Relaxed structures: Cs2AgSbCl6

Biaxial strain was applied to Cs2AgSbCl6 in the (111) plane. Positive strain is tensile. The atoms and the rest of the lattice relaxed, so that the only stress is the imposed one.

Cs2AgSbCl6 (Fm-3m), relaxed in WC (SIESTA):
{"group": "Fm-3m", "cell": {"a": 10.537}, "sites": [["Ag", "4b", 0, 0, 0.5], ["Cl", "24e", 0, 0, 0.2513], ["Cs", "8c", 0.25, 0.25, 0.25], ["Sb", "4a", 0, 0, 0]]}

Cs2AgSbCl6 (Fm-3m), +1.2% biaxial strain in the (111) plane, relaxed in r2SCAN (VASP):
{"group": "R-3m", "cell": {"a": 7.653, "c": 18.286}, "sites": [["Ag", "3b", 0, 0, 0.5], ["Cl", "18h", 0.0046, 0.5023, 0.7497], ["Cs", "6c", 0, 0, 0.2509], ["Sb", "3a", 0, 0, 0]]}

Cs2AgSbCl6 (Fm-3m), +1.2% biaxial strain in the (111) plane, relaxed in PBEsol (VASP):
{"group": "R-3m", "cell": {"a": 7.561, "c": 18.048}, "sites": [["Ag", "3b", 0, 0, 0.5], ["Cl", "18h", 0.0019, 0.5009, 0.7504], ["Cs", "6c", 0, 0, 0.2509], ["Sb", "3a", 0, 0, 0]]}

Cs2AgSbCl6 (Fm-3m), +1.2% biaxial strain in the (111) plane, relaxed in WC (SIESTA):
{"group": "R-3m", "cell": {"a": 7.54, "c": 17.965}, "sites": [["Ag", "3b", 0, 0, 0.5], ["Cl", "18h", 0.0003, 0.5001, 0.2491], ["Cs", "6c", 0, 0, 0.2509], ["Sb", "3a", 0, 0, 0]]}

Cs2AgSbCl6 (Fm-3m), +2.4% biaxial strain in the (111) plane, relaxed in r2SCAN (VASP):
{"group": "R-3m", "cell": {"a": 7.744, "c": 18.061}, "sites": [["Ag", "3b", 0, 0, 0.5], ["Cl", "18h", 0.0063, 0.5031, 0.7501], ["Cs", "6c", 0, 0, 0.2517], ["Sb", "3a", 0, 0, 0]]}

Cs2AgSbCl6 (Fm-3m), +2.4% biaxial strain in the (111) plane, relaxed in PBEsol (VASP):
{"group": "R-3m", "cell": {"a": 7.651, "c": 17.807}, "sites": [["Ag", "3b", 0, 0, 0.5], ["Cl", "18h", 0.0034, 0.5017, 0.7508], ["Cs", "6c", 0, 0, 0.2518], ["Sb", "3a", 0, 0, 0]]}

Cs2AgSbCl6 (Fm-3m), +2.4% biaxial strain in the (111) plane, relaxed in WC (SIESTA):
{"group": "R-3m", "cell": {"a": 7.63, "c": 17.695}, "sites": [["Ag", "3b", 0, 0, 0.5], ["Cl", "18h", 0.0011, 0.5006, 0.7514], ["Cs", "6c", 0, 0, 0.2516], ["Sb", "3a", 0, 0, 0]]}

Cs2AgSbCl6 (Fm-3m), +3.6% biaxial strain in the (111) plane, relaxed in r2SCAN (VASP):
{"group": "R-3m", "cell": {"a": 7.835, "c": 17.845}, "sites": [["Ag", "3b", 0, 0, 0.5], ["Cl", "18h", 0.008, 0.504, 0.7505], ["Cs", "6c", 0, 0, 0.2525], ["Sb", "3a", 0, 0, 0]]}

Cs2AgSbCl6 (Fm-3m), +3.6% biaxial strain in the (111) plane, relaxed in PBEsol (VASP):
{"group": "R-3m", "cell": {"a": 7.74, "c": 17.578}, "sites": [["Ag", "3b", 0, 0, 0.5], ["Cl", "18h", 0.005, 0.5025, 0.7512], ["Cs", "6c", 0, 0, 0.2526], ["Sb", "3a", 0, 0, 0]]}

Cs2AgSbCl6 (Fm-3m), +3.6% biaxial strain in the (111) plane, relaxed in WC (SIESTA):
{"group": "R-3m", "cell": {"a": 7.719, "c": 17.442}, "sites": [["Ag", "3b", 0, 0, 0.5], ["Cl", "18h", 0.0026, 0.5013, 0.7519], ["Cs", "6c", 0, 0, 0.2522], ["Sb", "3a", 0, 0, 0]]}

Cs2AgSbCl6 (Fm-3m), +3.6% biaxial strain in the (111) plane, other dimensions held, relaxed in r2SCAN (VASP):
{"group": "R-3m", "cell": {"a": 7.835, "c": 18.524}, "sites": [["Ag", "3b", 0, 0, 0.5], ["Cl", "18h", 0.0083, 0.5042, 0.7492], ["Cs", "6c", 0, 0, 0.251], ["Sb", "3a", 0, 0, 0]]}

Cs2AgSbCl6 (Fm-3m), +3.6% biaxial strain in the (111) plane, other dimensions held, relaxed in PBEsol (VASP):
{"group": "R-3m", "cell": {"a": 7.74, "c": 18.301}, "sites": [["Ag", "3b", 0, 0, 0.5], ["Cl", "18h", 0.0054, 0.5027, 0.7499], ["Cs", "6c", 0, 0, 0.2509], ["Sb", "3a", 0, 0, 0]]}

Cs2AgSbCl6 (Fm-3m), +3.6% biaxial strain in the (111) plane, other dimensions held, relaxed in WC (SIESTA):
{"group": "R-3m", "cell": {"a": 7.719, "c": 18.251}, "sites": [["Ag", "3b", 0, 0, 0.5], ["Cl", "18h", 0.0028, 0.5014, 0.7505], ["Cs", "6c", 0, 0, 0.2506], ["Sb", "3a", 0, 0, 0]]}
